Relaxed structures: Si2CGe

In Si2CGe, every Si atom was replaced by Sn or Pb. Each began in the structure of Si2CGe, and the atoms and the lattice relaxed within its symmetry.

Si2CGe (R3m), relaxed in PBE (GPAW):
{"group": "R3m", "cell": {"a": 3.461, "c": 17.945}, "sites": [["C", "3a", 0, 0, 0.2492], ["Ge", "3a", 0, 0, 0.7461], ["Si", "3a", 0, 0, 0.1423], ["Si", "3a", 0, 0, 0.6124]]}
